Computed properties of RbCl3 (P-1)

The starting structure is a calculated one from the Open Quantum Materials Database.

r2SCAN: meta-GGA DFT (our DFT code), gave the structure
HSE06: hybrid DFT (our DFT code), relaxed for itself
PBEsol: plane-wave DFT (our DFT code), relaxed for itself
PET-OMat-S: machine-learned potential, relaxed for itself

Computing times, on virtual CPUs of a shared AMD EPYC server
Method | k-points | One run
r2SCAN (our DFT code) | 4×4×3 | 47 s on 1 CPU
r2SCAN (VASP) | 4×4×3 | not given
PBEsol (our DFT code) | 4×4×3 | 34 s on 1 CPU
r2SCAN (our DFT code, second run) | 4×4×3 | 66 s on 1 CPU
HSE06 (our DFT code) | 4×4×3 | 54 s on 2 CPUs
HSE12s (VASP) | 3×2×2 | not given
PET-OMat-S | n/a | under 1 s on 1 CPU
One run is the wall time to compute the 8-atom cell from scratch, at fixed geometry with those k-points, plus any analysis of its bands, orbitals and charges, which differs between methods.

The crystal is triclinic, P-1 (No. 2), with a = 6.174 Å, b = 6.956 Å, c = 8.183 Å, α = 97.0°, β = 90.6°, γ = 114.5°. Its sites are Cl 2i (0.108, 0.196, 0.884), 2i (0.235, 0.466, 0.729), 2i (0.634, 0.253, 0.431); Rb 2i (0.160, 0.310, 0.293). Rb has 8 Cl at 3.32 to 3.57 Å.

At 0 K, PBEsol finds almost no stiffness against one strain.

Band gap (eV): r2SCAN gives 2.59, HSE06 gives 3.98, PBEsol gives 2.24
Formation energy (eV/atom): r2SCAN gives −1.172, HSE06 gives −1.032, PBEsol gives −1.088, PET-OMat-S gives −1.220
Volume per atom (Å³): r2SCAN gives 39.58, HSE06 gives 43.24, PBEsol gives 38.45, PET-OMat-S gives 43.22
Bulk modulus (GPa): PET-OMat-S gives 3
Highest TO phonon at Γ (cm⁻¹): PBEsol gives 314, PET-OMat-S gives 291

In r2SCAN the gap is nearly direct; the valence edge is mainly Cl p; the conduction edge is mainly Cl p. Local-orbital PBEsol in the program SIESTA has no result, as its relaxation didn't settle in 14 steps.